Relaxed structures: BaRh2In

Films of BaRh2In with (10-10) faces were cut to different thicknesses. Each has the bulk's composition, and bare surfaces. Indices refer to the conventional cell of the ordered crystal (R-3m). The in-plane lattice was held at the bulk's, and all atoms relaxed.

BaRh2In (R-3m), relaxed in LDA (SIESTA):
{"group": "R-3m", "cell": {"a": 4.587, "c": 16.1}, "sites": [["Ba", "3a", 0, 0, 0], ["In", "3b", 0, 0, 0.5], ["Rh", "6c", 0, 0, 0.1813]]}

The (10-10) surface of BaRh2In (R-3m), 4.0 Å film, relaxed in r2SCAN (our DFT code):
12
Lattice="16.6056 0 0 0 4.6464 0 0 0 15.6659" pbc="T T F"
Ba 5.458 2.323 6.155
In 15.621 2.323 6.348
Rh 1.581 2.323 7.163
Rh 8.35 2.323 7.457
In 2.768 0 7.833
Ba 11.07 0 7.833
Rh 14.492 0 7.792
Rh 7.649 0 7.874
Rh 13.791 2.323 8.209
Rh 3.955 2.323 8.503
In 6.52 2.323 9.318
Ba 0.077 2.323 9.511

The (10-10) surface of BaRh2In (R-3m), 4.0 Å film, relaxed in PBEsol (our DFT code):
12
Lattice="16.3096 0 0 0 4.6174 0 0 0 15.6659" pbc="T T F"
Ba 5.396 2.309 6.182
In 15.329 2.309 6.334
Rh 1.549 2.309 7.163
Rh 8.222 2.309 7.454
In 2.718 0 7.833
Ba 10.873 0 7.833
Rh 14.235 0 7.778
Rh 7.512 0 7.888
Rh 13.525 2.309 8.212
Rh 3.887 2.309 8.503
In 6.417 2.309 9.332
Ba 0.041 2.309 9.484

The (10-10) surface of BaRh2In (R-3m), 4.0 Å film, relaxed in LDA (SIESTA):
12
Lattice="16.1027 0 0 0 4.5868 0 0 0 15.6659" pbc="T T F"
Ba 5.279 2.293 6.203
In 15.131 2.293 6.34
Rh 1.582 2.293 7.083
Rh 8.116 2.293 7.414
In 2.684 0 7.833
Rh 7.41 0 7.838
Ba 10.735 0 7.833
Rh 14.06 0 7.828
Rh 13.354 2.293 8.252
Rh 3.785 2.293 8.583
In 6.339 2.293 9.326
Ba 0.088 2.293 9.463

The (10-10) surface of BaRh2In (R-3m), 5.3 Å film, relaxed in r2SCAN (our DFT code):
16
Lattice="16.6056 0 0 0 4.6464 0 0 0 16.9988" pbc="T T F"
Ba 4.989 2.323 6.826
Ba 10.925 0 6.852
In 1.527 0 7.206
Rh 0.263 2.323 7.373
In 14.213 2.323 7.388
Rh 15.502 0 7.999
Rh 7.609 2.323 8.061
Rh 8.37 0 8.462
Rh 2.7 2.323 8.537
Rh 3.462 0 8.938
Rh 12.174 2.323 9
Rh 10.808 0 9.625
In 13.463 0 9.61
In 9.544 2.323 9.792
Ba 0.145 2.323 10.147
Ba 6.082 0 10.173

The (10-10) surface of BaRh2In (R-3m), 5.3 Å film, relaxed in PBEsol (our DFT code):
16
Lattice="16.3096 0 0 0 4.6174 0 0 0 16.9988" pbc="T T F"
Ba 4.969 2.309 6.831
Ba 10.709 0 6.948
In 1.527 0 7.1
Rh 0.238 2.309 7.287
In 13.907 2.309 7.388
Rh 15.238 0 7.911
Rh 7.457 2.309 8.124
Rh 2.637 2.309 8.423
Rh 8.236 0 8.576
Rh 3.416 0 8.875
Rh 11.945 2.309 9.088
In 13.276 0 9.61
Rh 10.635 0 9.712
In 9.346 2.309 9.899
Ba 0.164 2.309 10.05
Ba 5.904 0 10.168

The (10-10) surface of BaRh2In (R-3m), 5.3 Å film, relaxed in LDA (SIESTA):
16
Lattice="16.1027 0 0 0 4.5868 0 0 0 16.9988" pbc="T T F"
Ba 10.742 0 6.912
Ba 4.803 2.293 6.871
In 1.53 0 7.092
Rh 0.27 2.293 7.311
In 13.735 2.293 7.332
Rh 15.035 0 7.942
Rh 7.362 2.293 8.097
Rh 8.175 0 8.4
Rh 2.56 2.293 8.599
Rh 3.373 0 8.901
Rh 11.803 2.293 9.057
Rh 10.465 0 9.688
In 13.103 0 9.667
In 9.205 2.293 9.907
Ba 5.932 0 10.128
Ba 16.096 2.293 10.087

The (10-10) surface of BaRh2In (R-3m), 6.7 Å film, relaxed in r2SCAN (our DFT code):
20
Lattice="16.6056 0 0 0 4.6464 0 0 0 18.3317" pbc="T T F"
In 14.195 2.323 6.348
Ba 5.523 2.323 6.604
Rh 8.278 2.323 6.636
Rh 2.662 2.323 7.08
Ba 10.873 0 7.417
Rh 13.825 0 7.54
Rh 7.953 0 7.742
In 2.856 0 8.137
Rh 13.247 2.323 8.829
Ba 0 2.323 9.166
In 8.303 2.323 9.166
Rh 3.358 2.323 9.503
In 13.75 0 10.195
Rh 8.652 0 10.59
Rh 2.781 0 10.792
Ba 5.732 0 10.914
Rh 13.944 2.323 11.252
Rh 8.327 2.323 11.696
Ba 11.082 2.323 11.728
In 2.411 2.323 11.984

The (10-10) surface of BaRh2In (R-3m), 6.7 Å film, relaxed in PBEsol (our DFT code):
20
Lattice="16.3096 0 0 0 4.6174 0 0 0 18.3317" pbc="T T F"
In 13.981 2.309 6.343
Ba 5.434 2.309 6.589
Rh 8.15 2.309 6.644
Rh 2.696 2.309 7.039
Ba 10.704 0 7.477
Rh 13.617 0 7.56
Rh 7.814 0 7.745
In 2.811 0 8.127
Rh 13.046 2.309 8.817
Ba 0 2.309 9.166
In 8.155 2.309 9.166
Rh 3.264 2.309 9.515
In 13.499 0 10.205
Rh 8.495 0 10.587
Rh 2.693 0 10.772
Ba 5.606 0 10.854
Rh 13.613 2.309 11.293
Rh 8.159 2.309 11.688
Ba 10.875 2.309 11.743
In 2.329 2.309 11.988

The (10-10) surface of BaRh2In (R-3m), 6.7 Å film, relaxed in LDA (SIESTA):
20
Lattice="16.1027 0 0 0 4.5868 0 0 0 18.3317" pbc="T T F"
In 13.869 2.293 6.401
Ba 5.319 2.293 6.666
Rh 8.098 2.293 6.664
Rh 2.482 2.293 7.027
Ba 10.585 0 7.599
Rh 13.494 0 7.63
Rh 7.655 0 7.718
In 2.728 0 8.07
Rh 12.878 2.293 8.869
Ba 0 2.293 9.166
In 8.051 2.293 9.166
Rh 3.225 2.293 9.463
In 13.374 0 10.261
Rh 8.448 0 10.614
Rh 2.609 0 10.702
Ba 5.518 0 10.733
Rh 13.621 2.293 11.305
Rh 8.005 2.293 11.668
Ba 10.784 2.293 11.666
In 2.234 2.293 11.931

The (10-10) surface of BaRh2In (R-3m), 8.0 Å film, relaxed in LDA (SIESTA):
24
Lattice="16.1027 0 0 0 4.5868 0 0 0 19.6647" pbc="T T F"
In 13.584 2.293 6.373
Rh 2.763 2.293 6.653
Ba 5.475 2.293 6.661
Rh 8.208 2.293 6.901
Rh 13.505 0 7.642
Ba 10.643 0 7.699
In 2.656 0 7.762
Rh 7.76 0 7.94
Ba 0.002 2.293 9.014
Rh 13.106 2.293 9.007
Rh 2.953 2.293 9.237
In 8.134 2.293 9.421
In 13.337 0 10.244
Rh 2.414 0 10.427
Ba 5.366 0 10.651
Rh 8.364 0 10.658
Rh 13.711 2.293 11.725
In 2.711 2.293 11.902
Rh 7.965 2.293 12.023
Ba 10.827 2.293 11.965
Rh 13.262 0 12.763
Rh 2.604 0 13.012
Ba 15.995 0 13.004
In 7.887 0 13.292
